Computed properties of C10H8BI2N2 (P-1)

This crystal was modelled from C10H8BCl2N2 (P-1) by replacing Cl by I.

Method
The geometry is from rVV10 (our DFT code, 420 eV cutoff) under symmetry constraints. Values from BEEF-vdW (VASP) follow a separate relaxation.

Computing times, on virtual CPUs of a shared AMD EPYC server
Method | k-points | One run
rVV10 (our DFT code) | 3×3×3 | 70 s on 2 CPUs
BEEF-vdW (VASP) | 3×3×3 | not given
r2SCAN+D3(BJ) (our DFT code) | 3×3×3 | 61 s on 2 CPUs
HSE06+D3(BJ) (VASP) | 2×2×1 | not given
HISS (our DFT code) | 2×2×1 | 65 s on 2 CPUs
One run is the wall time to compute the 46-atom cell from scratch, at fixed geometry with those k-points, plus any analysis of its bands, orbitals and charges, which differs between methods.

The formation energy's elemental references include diamond-cubic C and the I2 molecule. BEEF-vdW is a GGA with nonlocal correlation for dispersion forces, fitted with surface chemistry in mind.

Properties
Formation energy (eV/atom): rVV10 gives −0.165, BEEF-vdW gives −0.124
Volume per atom (Å³): rVV10 gives 12.67, BEEF-vdW gives 14.54
Bulk modulus (GPa): rVV10 gives 13, BEEF-vdW gives 7
Shear modulus (GPa): rVV10 gives 5, BEEF-vdW gives 3

It has no band gap in rVV10. The machine-learned potential PET-MAD-S 1.6+D3(BJ) has no result, as it relaxes the crystal to another structure.

Stability
At 0 K, rVV10 finds no imaginary vibration at the zone centre.

Structure
data_C10H8BI2N2
_symmetry_space_group_name_H-M 'P-1'
_symmetry_Int_Tables_number 2
_cell_length_a 7.561
_cell_length_b 9.034
_cell_length_c 9.853
_cell_angle_alpha 117.25
_cell_angle_beta 95.78
_cell_angle_gamma 97.66
loop_
_atom_site_label
_atom_site_fract_x
_atom_site_fract_y
_atom_site_fract_z
H1 0.1156 0.3674 0.4148
H2 0.0787 0.1593 0.1335
H3 0.1529 0.8681 0.055
H4 0.2487 0.7928 0.2613
H5 0.7011 0.2354 0.4897
H6 0.6404 0.1945 0.2204
H7 0.375 0.0982 0.0072
H8 0.6788 0.6652 0.045
B1 0.2494 0.3125 0.6612
C1 0.1421 0.2399 0.3753
C2 0.123 0.123 0.2205
C3 0.1624 0.9598 0.1769
C4 0.2165 0.9169 0.2912
C5 0.23 0.0355 0.4473
C6 0.2751 0.0249 0.5862
C7 0.6961 0.112 0.3901
C8 0.6621 0.088 0.2394
C9 0.3461 0.0749 0.8878
C10 0.316 0.2074 0.8616
N1 0.1955 0.1986 0.488
N2 0.2794 0.1838 0.7137
I1 0.0632 0.4853 0.7828
I2 0.464 0.5028 0.2916